Relaxed structures: Ca2MnI6

One point defect at a time was put into a sheet of Ca2MnI6: Mn-on-Ca antisite; I vacancy; Mn vacancy. The perfect cell has 36 atoms. Its lattice was held, and the atoms relaxed.

A sheet of Ca2MnI6, spin-polarized, relaxed in r2SCAN:
36
Lattice="15.2499 0 0 -7.6249 13.2068 0 0 0 16.5018" pbc="T T F"
I 5.233 0 6.529
I 12.858 0 6.529
I 1.196 2.071 6.529
I 8.821 2.071 6.529
I -2.617 4.532 6.529
I 5.008 4.532 6.529
I 1.421 6.603 6.529
I 9.046 6.603 6.529
I -2.617 8.675 6.529
I 5.008 8.675 6.529
I -6.429 11.135 6.529
I 1.196 11.135 6.529
Mn 0 0 8.251
Mn 7.625 0 8.251
Ca 3.812 2.201 8.251
Ca 11.437 2.201 8.251
Ca 0 4.402 8.251
Ca 7.625 4.402 8.251
Mn -3.812 6.603 8.251
Mn 3.812 6.603 8.251
Ca 0 8.805 8.251
Ca 7.625 8.805 8.251
Ca -3.812 11.006 8.251
Ca 3.812 11.006 8.251
I 2.392 0 9.973
I 10.017 0 9.973
I -1.196 2.071 9.973
I 6.429 2.071 9.973
I 2.617 4.532 9.973
I 10.241 4.532 9.973
I -1.421 6.603 9.973
I 6.204 6.603 9.973
I -5.008 8.675 9.973
I 2.617 8.675 9.973
I -1.196 11.135 9.973
I 6.429 11.135 9.973

A sheet of Ca2MnI6, spin-polarized, relaxed in PBEsol:
36
Lattice="14.9529 0 0 -7.4764 12.9496 0 0 0 16.5018" pbc="T T F"
I 5.148 0 6.539
I 12.625 0 6.539
I 1.164 2.016 6.539
I 8.641 2.016 6.539
I -2.574 4.458 6.539
I 4.902 4.458 6.539
I 1.41 6.475 6.539
I 8.886 6.475 6.539
I -2.574 8.491 6.539
I 4.902 8.491 6.539
I -6.312 10.933 6.539
I 1.164 10.933 6.539
Mn 0 0 8.251
Mn 7.476 0 8.251
Ca 3.738 2.158 8.251
Ca 11.215 2.158 8.251
Ca 0 4.317 8.251
Ca 7.476 4.317 8.251
Mn -3.738 6.475 8.251
Mn 3.738 6.475 8.251
Ca 0 8.633 8.251
Ca 7.476 8.633 8.251
Ca -3.738 10.791 8.251
Ca 3.738 10.791 8.251
I 2.328 0 9.963
I 9.805 0 9.963
I -1.164 2.016 9.963
I 6.312 2.016 9.963
I 2.574 4.458 9.963
I 10.051 4.458 9.963
I -1.41 6.475 9.963
I 6.067 6.475 9.963
I -4.902 8.491 9.963
I 2.574 8.491 9.963
I -1.164 10.933 9.963
I 6.312 10.933 9.963

A sheet of Ca2MnI6, spin-polarized, relaxed in r2SCAN+rVV10:
36
Lattice="15.1024 0 0 -7.5512 13.0791 0 0 0 16.5018" pbc="T T F"
I 5.181 0 6.52
I 12.732 0 6.52
I 1.185 2.053 6.52
I 8.736 2.053 6.52
I -2.591 4.487 6.52
I 4.961 4.487 6.52
I 1.405 6.54 6.52
I 8.957 6.54 6.52
I -2.591 8.592 6.52
I 4.961 8.592 6.52
I -6.366 11.026 6.52
I 1.185 11.026 6.52
Mn 0 0 8.251
Mn 7.551 0 8.251
Ca 3.776 2.18 8.251
Ca 11.327 2.18 8.251
Ca 0 4.36 8.251
Ca 7.551 4.36 8.251
Mn -3.776 6.54 8.251
Mn 3.776 6.54 8.251
Ca 0 8.719 8.251
Ca 7.551 8.719 8.251
Ca -3.776 10.899 8.251
Ca 3.776 10.899 8.251
I 2.37 0 9.982
I 9.921 0 9.982
I -1.185 2.053 9.982
I 6.366 2.053 9.982
I 2.591 4.487 9.982
I 10.142 4.487 9.982
I -1.405 6.54 9.982
I 6.146 6.54 9.982
I -4.961 8.592 9.982
I 2.591 8.592 9.982
I -1.185 11.026 9.982
I 6.366 11.026 9.982

A neutral Mn-on-Ca antisite in a sheet of Ca2MnI6, 36-atom cell, spin-polarized, relaxed in r2SCAN:
36
Lattice="15.2499 0 0 -7.6249 13.2068 0 0 0 16.5018" pbc="T T F"
I 5.222 0.018 6.535
I 12.86 0.009 6.532
I 8.842 2.072 6.535
I 5 4.529 6.532
I 9.077 6.589 6.539
I -2.61 8.669 6.532
I 4.98 8.655 6.539
I 1.186 11.117 6.535
I -6.432 11.17 6.539
I 1.111 2.226 6.59
I -2.44 4.528 6.59
I 1.329 6.453 6.59
Mn 7.625 0 8.251
Mn 0 0.058 8.251
Ca 3.772 2.225 8.251
Ca 11.478 2.225 8.251
Mn 0 4.402 8.251
Ca 7.625 4.395 8.251
Mn -3.762 6.574 8.251
Mn 3.762 6.574 8.251
Ca 0 8.758 8.251
Ca 7.625 8.805 8.251
Ca -3.806 11.009 8.251
Ca 3.806 11.009 8.251
I -1.111 2.226 9.912
I 2.44 4.528 9.912
I -1.329 6.453 9.912
I 2.39 0.009 9.969
I 10.028 0.018 9.967
I 6.408 2.072 9.967
I 10.25 4.529 9.969
I 6.173 6.589 9.962
I -4.98 8.655 9.962
I 2.61 8.669 9.969
I -1.186 11.117 9.967
I 6.432 11.17 9.962

A neutral Mn-on-Ca antisite in a sheet of Ca2MnI6, 36-atom cell, spin-polarized, relaxed in PBEsol:
36
Lattice="14.9529 0 0 -7.4764 12.9496 0 0 0 16.5018" pbc="T T F"
I 5.138 0.023 6.547
I 12.625 0.008 6.541
I 8.666 2.014 6.547
I 4.895 4.454 6.541
I -2.567 8.487 6.541
I 1.149 10.913 6.547
I 1.067 2.186 6.609
I -2.379 4.458 6.609
I 1.312 6.306 6.609
I 8.921 6.457 6.553
I 4.869 8.47 6.553
I -6.314 10.973 6.553
Mn 7.476 0 8.251
Mn 0 0.058 8.251
Ca 3.692 2.185 8.251
Ca 11.261 2.185 8.251
Mn 0 4.317 8.251
Ca 7.476 4.304 8.251
Mn -3.688 6.446 8.251
Mn 3.688 6.446 8.251
Ca 0 8.579 8.251
Ca 7.476 8.633 8.251
Ca -3.728 10.798 8.251
Ca 3.728 10.798 8.251
I -1.067 2.186 9.893
I 2.379 4.458 9.893
I -1.312 6.306 9.893
I 6.032 6.457 9.949
I -4.869 8.47 9.949
I 6.314 10.973 9.949
I 2.328 0.008 9.96
I 9.815 0.023 9.955
I 6.287 2.014 9.955
I 10.058 4.454 9.96
I 2.567 8.487 9.96
I -1.149 10.913 9.955

A neutral Mn-on-Ca antisite in a sheet of Ca2MnI6, 36-atom cell, spin-polarized, relaxed in r2SCAN+rVV10:
36
Lattice="15.1024 0 0 -7.5512 13.0791 0 0 0 16.5018" pbc="T T F"
I 5.171 0.019 6.526
I 12.733 0.008 6.523
I 8.758 2.052 6.526
I 4.954 4.484 6.523
I 8.988 6.525 6.531
I -2.584 8.588 6.523
I 4.932 8.572 6.531
I 1.174 11.008 6.526
I -6.369 11.061 6.531
I 1.1 2.204 6.584
I -2.417 4.485 6.584
I 1.317 6.391 6.584
Mn 7.551 0 8.251
Mn 0 0.055 8.251
Ca 3.736 2.203 8.251
Ca 11.366 2.203 8.251
Mn 0 4.36 8.251
Ca 7.551 4.352 8.251
Mn -3.728 6.512 8.251
Mn 3.728 6.512 8.251
Ca 0 8.674 8.251
Ca 7.551 8.719 8.251
Ca -3.769 10.903 8.251
Ca 3.769 10.903 8.251
I -1.1 2.204 9.918
I 2.417 4.485 9.918
I -1.317 6.391 9.918
I 2.369 0.008 9.979
I 9.932 0.019 9.975
I 6.345 2.052 9.975
I 10.149 4.484 9.979
I 6.114 6.525 9.971
I -4.932 8.572 9.971
I 2.584 8.588 9.979
I -1.174 11.008 9.975
I 6.369 11.061 9.971

A neutral I vacancy in a sheet of Ca2MnI6, 36-atom cell, spin-polarized, relaxed in r2SCAN:
35
Lattice="15.2499 0 0 -7.6249 13.2068 0 0 0 16.5018" pbc="T T F"
I -6.314 10.937 6.343
I 8.618 2.115 6.415
I 1.484 6.801 6.415
I 5.056 8.746 6.549
I -2.477 13.201 6.549
I -2.573 4.457 6.577
I 4.959 4.549 6.56
I 9.05 6.567 6.551
I -2.587 8.653 6.551
I 1.206 11.187 6.56
I 12.933 0.06 6.699
I 1.106 2.037 6.699
Ca 11.147 2.189 8.042
Ca 0.156 4.647 8.042
Mn -7.382 12.786 8.093
Ca 3.79 2.199 8.303
Ca 7.568 4.431 8.282
Mn -3.821 6.618 8.269
Mn 3.864 6.672 8.254
Ca 7.658 8.791 8.275
Ca 0.004 8.868 8.282
Ca -3.818 10.97 8.275
Ca 3.825 11.024 8.303
Mn -0.085 13.196 8.254
I 10.021 0.063 9.969
I 6.407 2.083 9.999
I 10.26 4.457 9.952
I 2.56 4.56 9.969
I -1.365 6.55 9.952
I 6.209 6.627 10.023
I -4.993 8.649 10.01
I 2.618 8.7 9.999
I -1.219 11.143 10.023
I 6.474 11.148 9.994
I -5.266 13.174 9.994

A neutral I vacancy in a sheet of Ca2MnI6, 36-atom cell, spin-polarized, relaxed in PBEsol:
35
Lattice="14.9529 0 0 -7.4764 12.9496 0 0 0 16.5018" pbc="T T F"
I 8.43 2.062 6.435
I 1.476 6.68 6.435
I -6.19 10.722 6.359
I -2.536 4.392 6.574
I 4.857 4.476 6.57
I 8.888 6.441 6.566
I -2.545 8.473 6.566
I 4.956 8.556 6.56
I 1.172 10.982 6.57
I -2.411 12.936 6.56
I 12.704 0.048 6.697
I 1.083 1.972 6.697
Ca 10.937 2.145 8.042
Ca 0.15 4.551 8.042
Mn -7.239 12.538 8.072
Ca 3.727 2.158 8.298
Ca 7.418 4.347 8.29
Mn -3.746 6.488 8.267
Mn 3.784 6.539 8.257
Ca 7.508 8.616 8.286
Ca 0.003 8.699 8.29
Ca -3.739 10.755 8.286
Ca 3.744 10.801 8.298
Mn -0.078 12.942 8.257
I 10.074 4.385 9.937
I -1.358 6.418 9.937
I 9.807 0.062 9.954
I 6.292 2.027 9.993
I 2.519 4.487 9.954
I 6.064 6.5 10.019
I -4.888 8.466 10.008
I 2.575 8.514 9.993
I -1.184 10.948 10.019
I 6.358 10.96 9.971
I -5.194 12.924 9.971

A neutral I vacancy in a sheet of Ca2MnI6, 36-atom cell, spin-polarized, relaxed in r2SCAN+rVV10:
35
Lattice="15.1024 0 0 -7.5512 13.0791 0 0 0 16.5018" pbc="T T F"
I -6.256 10.835 6.321
I 8.545 2.093 6.418
I 1.466 6.725 6.418
I 4.915 4.505 6.549
I 8.96 6.507 6.539
I -2.564 8.573 6.539
I 5.005 8.661 6.537
I 1.193 11.075 6.549
I -2.452 13.075 6.537
I -2.551 4.419 6.57
I 12.808 0.048 6.683
I 1.106 2.011 6.683
Ca 11.058 2.163 8.059
Ca 0.149 4.584 8.059
Mn -7.305 12.652 8.106
Ca 3.758 2.178 8.3
Ca 7.499 4.391 8.283
Mn -3.789 6.562 8.267
Mn 3.83 6.607 8.252
Ca 7.586 8.721 8.268
Ca -0.001 8.781 8.283
Ca -3.795 10.87 8.268
Ca 3.786 10.914 8.3
Mn -0.086 13.066 8.252
I 9.919 0.054 9.98
I 6.348 2.064 10.007
I 10.163 4.42 9.962
I 2.545 4.516 9.98
I -1.357 6.488 9.962
I 6.152 6.571 10.028
I -4.948 8.57 10.016
I 2.589 8.614 10.007
I -1.215 11.037 10.028
I 6.402 11.043 10.007
I -5.213 13.056 10.007

A neutral Mn vacancy in a sheet of Ca2MnI6, 36-atom cell, spin-polarized, relaxed in r2SCAN:
35
Lattice="15.2499 0 0 -7.6249 13.2068 0 0 0 16.5018" pbc="T T F"
I 12.688 0 6.432
I 1.281 2.219 6.432
I -6.344 10.988 6.432
I 5.329 0 6.549
I 8.82 2.065 6.547
I 5.003 4.536 6.547
I -2.664 4.615 6.549
I 1.427 6.601 6.547
I 9.052 6.606 6.547
I 4.961 8.592 6.549
I -2.622 8.67 6.547
I 1.195 11.142 6.547
Mn 7.625 0 8.251
Ca 3.745 2.162 8.251
Ca 11.504 2.162 8.251
Ca 0 4.325 8.251
Ca 7.625 4.402 8.251
Mn -3.812 6.603 8.251
Mn 3.812 6.603 8.251
Ca 0 8.805 8.251
Ca 7.625 8.882 8.251
Ca -3.88 11.044 8.251
Ca 3.88 11.044 8.251
I 9.921 0 9.952
I 6.43 2.065 9.954
I 10.247 4.536 9.954
I 2.664 4.615 9.952
I -1.427 6.601 9.954
I 6.198 6.606 9.954
I -4.961 8.592 9.952
I 2.622 8.67 9.954
I -1.195 11.142 9.954
I 2.562 0 10.07
I -1.281 2.219 10.07
I 6.344 10.988 10.07

A neutral Mn vacancy in a sheet of Ca2MnI6, 36-atom cell, spin-polarized, relaxed in PBEsol:
35
Lattice="14.9529 0 0 -7.4764 12.9496 0 0 0 16.5018" pbc="T T F"
I 12.379 0 6.392
I 1.287 2.229 6.392
I -6.189 10.72 6.392
I 5.315 0 6.591
I 8.641 2 6.58
I 4.888 4.466 6.58
I -2.657 4.603 6.591
I 1.424 6.466 6.58
I 8.9 6.483 6.58
I 4.819 8.347 6.591
I -2.589 8.483 6.58
I 1.165 10.95 6.58
Mn 7.476 0 8.251
Ca 3.629 2.095 8.251
Ca 11.324 2.095 8.251
Ca 0 4.19 8.251
Ca 7.476 4.317 8.251
Mn -3.738 6.475 8.251
Mn 3.738 6.475 8.251
Ca 0 8.633 8.251
Ca 7.476 8.759 8.251
Ca -3.847 10.854 8.251
Ca 3.847 10.854 8.251
I 9.638 0 9.911
I 6.312 2 9.922
I 10.065 4.466 9.922
I 2.657 4.603 9.911
I -1.424 6.466 9.922
I 6.052 6.483 9.922
I -4.819 8.347 9.911
I 2.589 8.483 9.922
I -1.165 10.95 9.922
I 2.574 0 10.11
I -1.287 2.229 10.11
I 6.189 10.72 10.11

A neutral Mn vacancy in a sheet of Ca2MnI6, 36-atom cell, spin-polarized, relaxed in r2SCAN+rVV10:
35
Lattice="15.1024 0 0 -7.5512 13.0791 0 0 0 16.5018" pbc="T T F"
I 12.585 0 6.42
I 1.259 2.18 6.42
I -6.292 10.899 6.42
I 5.283 0 6.545
I 8.743 2.045 6.545
I 4.951 4.485 6.545
I -2.641 4.575 6.545
I 1.409 6.53 6.545
I 8.96 6.549 6.545
I 4.91 8.504 6.545
I -2.601 8.594 6.545
I 1.192 11.034 6.545
Mn 7.551 0 8.251
Ca 3.696 2.134 8.251
Ca 11.407 2.134 8.251
Ca 0 4.267 8.251
Ca 7.551 4.36 8.251
Mn -3.776 6.54 8.251
Mn 3.776 6.54 8.251
Ca 0 8.719 8.251
Ca 7.551 8.812 8.251
Ca -3.856 10.945 8.251
Ca 3.856 10.945 8.251
I 9.82 0 9.957
I 6.359 2.045 9.957
I 10.152 4.485 9.957
I 2.641 4.575 9.957
I -1.409 6.53 9.957
I 6.143 6.549 9.957
I -4.91 8.504 9.957
I 2.601 8.594 9.957
I -1.192 11.034 9.957
I 2.518 0 10.081
I -1.259 2.18 10.081
I 6.292 10.899 10.081
